Relaxed structures: BiI3

Sheets with different numbers of (0001) layers were taken from layered BiI3, stacked as in the bulk. Each sheet stands free in vacuum, and its atoms and in-plane lattice relaxed.

A sheet of BiI3 (R-3), 1 layer, relaxed in PBE+D3(BJ) (VASP):
8
Lattice="7.5401 0 0 -3.77 6.5299 0 0 0 16.6165" pbc="T T F"
I 5.007 0 6.485
I 1.267 2.194 6.485
I -2.503 4.336 6.485
Bi 3.77 2.177 8.308
Bi 0 4.353 8.308
I 2.533 0 10.131
I -1.267 2.194 10.131
I 2.503 4.336 10.131

A sheet of BiI3 (R-3), 2 layers, relaxed in PBE+D3(BJ) (VASP):
16
Lattice="7.5306 0 0 -3.7653 6.5217 0 0 0 23.4947" pbc="T T F"
I 5.004 0.006 6.471
I 1.269 2.185 6.471
I 5.024 4.33 6.471
Bi 3.765 2.174 8.296
Bi 0 4.348 8.292
I -1.247 2.173 10.105
I 2.507 4.355 10.105
I -1.26 6.515 10.105
I 1.247 2.175 13.39
I -2.505 4.355 13.39
I 1.259 6.514 13.39
Bi 0 0 15.202
Bi 3.765 2.174 15.198
I 2.507 0.018 17.024
I 6.262 2.162 17.024
I 2.527 4.342 17.024

A sheet of BiI3 (R-3), 3 layers, relaxed in PBE+D3(BJ) (VASP):
24
Lattice="7.5279 0 0 -3.764 6.5194 0 0 0 30.3729" pbc="T T F"
I 5.004 0.006 6.466
I 1.267 2.183 6.466
I 5.021 4.33 6.466
Bi 3.764 2.173 8.291
Bi 0 4.346 8.288
I -1.246 2.172 10.101
I 2.506 4.354 10.101
I -1.26 6.513 10.101
I 1.24 2.172 13.378
I -2.503 4.359 13.378
I 1.262 6.507 13.378
Bi 0 0 15.19
Bi 3.764 2.173 15.183
I 2.524 0.001 16.995
I 6.265 2.185 16.995
I 2.503 4.333 16.995
I 5.01 0.001 20.272
I 1.26 2.18 20.272
I 5.022 4.339 20.272
Bi 0 0 22.082
Bi 0 4.346 22.085
I -1.24 2.167 23.907
I 2.507 4.362 23.907
I -1.267 6.509 23.907
